Computed properties of PtPdSnSi (Pmc21)

PtPdSnSi was derived from PtPdGeSi (Pmc21; itself made from PtSi by substitution) by replacing Ge by Sn.

Structure relaxed by PBEsol in the program GPAW. Relaxed separately: the machine-learned potential PET-OMat-S.

Computing times, on virtual CPUs of a shared server
Method | k-points | One run
PBEsol (GPAW) | 11×6×7 | 2.4 min on 8 CPUs
LAK (VASP) | 11×6×7 | not given
PET-OMat-S | n/a | under 1 s on 1 CPU
One run is the wall time to compute the 8-atom cell from scratch, at fixed geometry with those k-points, plus any analysis of its bands, orbitals and charges, which differs between methods.

The density of states is a broadened average over interpolated bands, and can be 20% or more from the value at the Fermi level itself.

Method | Formation energy (eV/atom) | Volume per atom (Å³) | Density of states at E_F (states/eV per atom)
PBEsol | −0.549 | 17.15 | 0.24
PET-OMat-S | −0.488 | 17.94 | n/a

It has no band gap in PBEsol.

At 0 K, PET-OMat-S finds a vibration that is very soft or unstable.

data_PtPdSnSi
_symmetry_space_group_name_H-M 'Pmc21'
_symmetry_Int_Tables_number 26
_cell_length_a 3.719
_cell_length_b 6.394
_cell_length_c 5.771
_cell_angle_alpha 90
_cell_angle_beta 90
_cell_angle_gamma 90
loop_
_atom_site_label
_atom_site_fract_x
_atom_site_fract_y
_atom_site_fract_z
Si1 0 0.362 0.1964
Sn1 0.5 0.1547 0.8227
Pd1 0 0.0958 0.4825
Pt1 0.5 0.4542 0.4984